Relaxed structures: PbMoSe3Te

In PbMoSe3Te, every Pb atom was replaced by Mn or Cu. Each began in the structure of PbMoSe3Te, and the atoms and the lattice relaxed within its symmetry.

PbMoSe3Te (Pm), relaxed in rev-vdW-DF2 (VASP):
{"group": "Pm", "cell": {"a": 6.436, "b": 3.577, "c": 7.208, "beta": 111.42}, "sites": [["Mo", "1a", 0.9825, 0, 0.6355], ["Pb", "1b", 0.0043, 0.5, 0.1663], ["Se", "1a", 0.2779, 0, 0.4843], ["Se", "1a", 0.7025, 0, 0.2887], ["Se", "1b", 0.7416, 0.5, 0.7059], ["Te", "1b", 0.2932, 0.5, 0.8866]]}
